Crystal record: NdVOSe2 (C2/m)

This crystal was derived from LaVOSe2 (C2/m) by replacing La by Nd.

We optimised the atoms and lattice with plane-wave PBEsol in VASP, keeping the symmetry. For comparison we relaxed it with the machine-learned potential MACE-MPA-0.

Computing times, on virtual CPUs of a shared Intel Xeon server
Method | k-points | One run
PBEsol (VASP) | 9×9×4 | not given
HSE06 (VASP) | 5×5×2 | not given
MACE-MPA-0 | n/a | under 1 s on 1 CPU
PBEsol+DMFT (w2dynamics) | 10×10×4 | 37 min on 8 CPUs
One run is the wall time to compute the 10-atom cell from scratch, at fixed geometry with those k-points, plus any analysis of its bands, orbitals and charges, which differs between methods. DMFT's k-points and times are for primitive cells, which can have fewer atoms, and one run covers its bands and all the iterations of its loop.

PBEsol: Without U the 4f levels lie too near the Fermi level. The density of states is a broadened average over interpolated bands, and can be 20% or more from the value at the Fermi level itself. The spins were started parallel, and another order may lie lower.

The crystal is monoclinic (C2/m). Its primitive cell in fractional coordinates:
a, b, c = 5.999, 5.999, 8.283 Å; α, β, γ = 88.56°, 88.56°, 36.64°
O 0.3376 0.3376 0.4429
O 0.6624 0.6624 0.5571
V 0 0 0
V 0.5 0.5 0.5
Se 0.0508 0.0508 0.2965
Se 0.9492 0.9492 0.7035
Se 0.3564 0.3564 0.0369
Se 0.6436 0.6436 0.9631
Nd 0.2273 0.2273 0.6947
Nd 0.7727 0.7727 0.3053

Property | Method and value
Formation energy (eV/atom) | PBEsol gives −1.892
Spin moment per atom (μB) | PBEsol gives 1.00
Volume per atom (Å³) | PBEsol gives 17.79, MACE-MPA-0 gives 19.54
Bulk modulus (GPa) | MACE-MPA-0 gives 79
Density of states at E_F (states/eV per atom) | PBEsol gives 1.41

It has no band gap in PBEsol, and the states at the Fermi level are mainly Nd f and V d. Dynamical mean-field theory (PBEsol+DMFT in w2dynamics; U = 5.8 eV and J = 0.64 eV on V d; a static U of 8 eV on O p and 3 eV on Se p; no 4f states) describes the paramagnet at 600 K. Such results depend on U and J, and some true Mott insulators stay metals. The paramagnet is a metal whose carriers scatter strongly off the large moments of V, so no mass enhancement is given. It has unscreened d moments of up to 2.2 μB.

At 0 K, MACE-MPA-0 finds no imaginary vibration in a supercell of 80 atoms.